Relaxed structures: Sc8RuCu2

Films of Sc8RuCu2 with (110) faces were cut to different thicknesses. Each has the bulk's composition, and bare surfaces. Indices refer to the conventional cell of the ordered crystal (C2/m). The in-plane lattice was held at the bulk's, and all atoms relaxed.

Sc8RuCu2 (C2/m), relaxed in PBEsol:
{"group": "C2/m", "cell": {"a": 15.635, "b": 4.694, "c": 6.207, "beta": 109.12}, "sites": [["Cu", "4i", 0.182, 0.5, 0.703], ["Ru", "2a", 0, 0, 0], ["Sc", "4i", 0.0298, 0.5, 0.7922], ["Sc", "4i", 0.095, 0, 0.4442], ["Sc", "4i", 0.1677, 0, 0.971], ["Sc", "4i", 0.1936, 0.5, 0.3028]]}

Sc8RuCu2 (C2/m), relaxed in r2SCAN+SOC:
{"group": "C2/m", "cell": {"a": 15.828, "b": 4.756, "c": 6.266, "beta": 109.46}, "sites": [["Cu", "4i", 0.1812, 0.5, 0.7025], ["Ru", "2a", 0, 0, 0], ["Sc", "4i", 0.0305, 0.5, 0.7943], ["Sc", "4i", 0.0955, 0, 0.443], ["Sc", "4i", 0.1684, 0, 0.9723], ["Sc", "4i", 0.1933, 0.5, 0.3039]]}

The (110) surface of Sc8RuCu2 (C2/m), 4.5 Å film, relaxed in r2SCAN:
11
Lattice="6.2673 -0.0222 0 -2.6129 7.8391 0 0 0 17.2073" pbc="T T F"
Sc 1.074 0.31 6.675
Sc 2.614 5.459 7.357
Sc -0.788 3.513 7.508
Cu -0.393 6.068 7.8
Sc 4.005 0.24 8.267
Ru -0.005 1.436 8.604
Sc 2.253 2.611 8.94
Cu 4.037 4.621 9.408
Sc -1.835 7.199 9.7
Sc 1.03 5.231 9.85
Sc 5.183 2.541 10.532

The (110) surface of Sc8RuCu2 (C2/m), 4.5 Å film, relaxed in PBEsol:
11
Lattice="6.2068 0 0 -2.5603 7.7503 0 0 0 17.2073" pbc="T T F"
Sc 1.081 0.299 6.701
Sc 2.624 5.45 7.369
Sc -0.797 3.447 7.47
Cu -0.4 5.982 7.834
Sc 3.949 0.226 8.346
Ru 0 1.422 8.604
Sc 2.258 2.617 8.861
Cu 4.047 4.612 9.373
Sc -1.763 7.147 9.738
Sc 1.022 5.144 9.839
Sc 5.126 2.544 10.506

The (110) surface of Sc8RuCu2 (C2/m), 4.5 Å film, relaxed in r2SCAN+SOC:
11
Lattice="6.2665 -0.0207 0 -2.6107 7.8402 0 0 0 17.2073" pbc="T T F"
Sc 1.073 0.308 6.676
Sc 2.619 5.461 7.356
Sc -0.791 3.512 7.506
Cu -0.391 6.068 7.798
Sc 4.005 0.239 8.269
Ru -0.005 1.437 8.604
Sc 2.252 2.614 8.938
Cu 4.037 4.625 9.409
Sc -1.83 7.201 9.701
Sc 1.027 5.232 9.851
Sc 5.184 2.545 10.531

The (110) surface of Sc8RuCu2 (C2/m), 8.9 Å film, relaxed in r2SCAN:
22
Lattice="6.2673 -0.0222 0 -2.6129 7.8391 0 0 0 21.6812" pbc="T T F"
Sc 0.361 0.513 6.609
Cu -0.158 6.448 7.221
Sc 2.522 5.495 7.322
Sc -0.857 3.84 7.656
Sc 2.352 2.588 8.157
Ru 0.024 1.524 8.753
Sc 4.073 0.021 8.874
Sc -1.562 6.877 9.302
Cu 3.421 4.727 9.935
Sc 0.877 4.843 10.003
Sc 4.727 2.599 10.61
Sc 1.525 1.688 11.071
Sc 2.762 7.283 11.678
Cu 0.218 7.4 11.746
Sc -1.067 5.271 12.379
Sc 2.179 4.266 12.807
Ru -0.039 2.785 12.928
Sc 3.9 1.699 13.524
Sc 0.842 0.469 14.025
Sc 1.117 6.632 14.359
Cu 3.797 5.678 14.46
Sc -0.376 3.796 15.072

The (110) surface of Sc8RuCu2 (C2/m), 8.9 Å film, relaxed in PBEsol:
22
Lattice="6.2068 0 0 -2.5603 7.7503 0 0 0 21.6812" pbc="T T F"
Sc 0.305 0.522 6.645
Cu -0.13 6.434 7.236
Sc 2.504 5.448 7.363
Sc -0.835 3.825 7.704
Sc 2.349 2.54 8.167
Ru 0.03 1.527 8.792
Sc 4.04 0.027 8.912
Sc -1.516 6.821 9.313
Cu 3.411 4.708 9.923
Sc 0.881 4.788 10.009
Sc 4.671 2.585 10.616
Sc 1.536 1.68 11.065
Sc 2.766 7.228 11.672
Cu 0.236 7.308 11.758
Sc -1.044 5.194 12.368
Sc 2.167 4.238 12.769
Ru -0.03 2.739 12.889
Sc 3.858 1.726 13.514
Sc 0.835 0.441 13.978
Sc 1.142 6.568 14.318
Cu 3.777 5.582 14.445
Sc -0.305 3.744 15.036

The (110) surface of Sc8RuCu2 (C2/m), 8.9 Å film, relaxed in r2SCAN+SOC:
22
Lattice="6.2665 -0.0207 0 -2.6107 7.8402 0 0 0 21.6812" pbc="T T F"
Sc 0.366 0.511 6.608
Cu -0.156 6.445 7.223
Sc 2.527 5.496 7.324
Sc -0.856 3.839 7.656
Sc 2.352 2.589 8.157
Ru 0.025 1.524 8.753
Sc 4.073 0.023 8.871
Sc -1.558 6.881 9.303
Cu 3.423 4.73 9.935
Sc 0.879 4.845 10.004
Sc 4.726 2.601 10.61
Sc 1.526 1.689 11.071
Sc 2.763 7.285 11.678
Cu 0.218 7.4 11.747
Sc -1.067 5.27 12.378
Sc 2.179 4.267 12.81
Ru -0.039 2.786 12.928
Sc 3.901 1.701 13.525
Sc 0.842 0.472 14.025
Sc 1.114 6.634 14.357
Cu 3.797 5.685 14.458
Sc -0.38 3.799 15.074

The (110) surface of Sc8RuCu2 (C2/m), 13.4 Å film, relaxed in r2SCAN:
33
Lattice="6.2673 -0.0222 0 -2.6129 7.8391 0 0 0 26.155" pbc="T T F"
Sc 0.418 0.5 6.593
Cu -0.162 6.368 7.229
Sc 2.558 5.505 7.269
Sc -0.899 3.787 7.62
Sc 2.349 2.606 8.158
Ru 0.012 1.515 8.734
Sc 4.064 0.02 8.84
Sc -1.571 6.877 9.296
Cu 3.422 4.704 9.918
Sc 0.864 4.832 9.902
Sc 4.753 2.585 10.659
Sc 1.456 1.715 11.033
Sc 2.741 7.214 11.649
Cu 0.196 7.404 11.635
Sc -1.045 5.284 12.306
Sc 2.266 4.233 12.643
Ru -0.01 2.873 13.078
Sc 3.981 1.49 13.512
Sc 1.025 0.462 13.849
Cu 3.438 6.158 14.52
Sc 0.893 6.349 14.506
Sc 4.791 4.009 15.122
Sc 1.494 3.139 15.496
Cu 2.825 1.019 16.237
Sc 5.383 0.892 16.253
Sc -1.062 6.707 16.859
Sc 2.183 5.704 17.315
Ru -0.033 4.231 17.421
Sc 3.898 3.118 17.997
Sc 0.878 1.959 18.535
Sc 3.689 0.219 18.886
Cu 3.796 7.195 18.926
Sc -0.439 5.245 19.562

The (110) surface of Sc8RuCu2 (C2/m), 13.4 Å film, relaxed in PBEsol:
33
Lattice="6.2068 0 0 -2.5603 7.7503 0 0 0 26.155" pbc="T T F"
Sc 0.311 0.531 6.653
Sc 2.516 5.457 7.343
Cu -0.137 6.405 7.251
Sc -0.871 3.808 7.705
Sc 2.35 2.548 8.187
Ru 0.014 1.537 8.801
Sc 4.031 0.027 8.925
Sc -1.522 6.83 9.323
Cu 3.421 4.693 9.926
Sc 0.885 4.776 9.951
Sc 4.693 2.579 10.693
Sc 1.456 1.715 11.062
Sc 2.761 7.145 11.676
Cu 0.227 7.321 11.654
Sc -1.019 5.219 12.308
Sc 2.272 4.19 12.66
Ru 0 2.844 13.078
Sc 3.935 1.498 13.495
Sc 1.019 0.468 13.847
Cu 3.419 6.117 14.501
Sc 0.885 6.292 14.479
Sc 4.751 3.972 15.093
Sc 1.514 3.109 15.462
Sc 5.322 0.911 16.204
Cu 2.785 0.994 16.229
Sc -1.038 6.607 16.832
Sc 2.176 5.66 17.23
Ru -0.014 4.151 17.354
Sc 3.857 3.14 17.968
Sc 0.871 1.879 18.45
Sc 3.691 0.23 18.812
Cu 3.783 7.032 18.904
Sc -0.311 5.156 19.502

The (110) surface of Sc8RuCu2 (C2/m), 13.4 Å film, relaxed in r2SCAN+SOC:
33
Lattice="6.2665 -0.0207 0 -2.6107 7.8402 0 0 0 26.155" pbc="T T F"
Sc 0.429 0.497 6.592
Cu -0.158 6.361 7.233
Sc 2.565 5.507 7.27
Sc -0.897 3.783 7.617
Sc 2.35 2.608 8.161
Ru 0.014 1.515 8.733
Sc 4.063 0.022 8.837
Sc -1.568 6.881 9.297
Cu 3.424 4.708 9.918
Sc 0.865 4.835 9.901
Sc 4.752 2.587 10.659
Sc 1.456 1.716 11.033
Sc 2.742 7.216 11.648
Cu 0.197 7.406 11.635
Sc -1.044 5.285 12.307
Sc 2.268 4.234 12.643
Ru -0.009 2.874 13.078
Sc 3.979 1.492 13.512
Sc 1.025 0.462 13.848
Cu 3.44 6.161 14.52
Sc 0.895 6.351 14.507
Sc 4.791 4.01 15.122
Sc 1.496 3.139 15.496
Cu 2.824 1.018 16.237
Sc 5.382 0.891 16.254
Sc -1.062 6.707 16.858
Sc 2.184 5.704 17.318
Ru -0.033 4.232 17.422
Sc 3.898 3.118 17.995
Sc 0.878 1.964 18.538
Sc 3.683 0.22 18.885
Cu 3.795 7.206 18.922
Sc -0.448 5.25 19.563
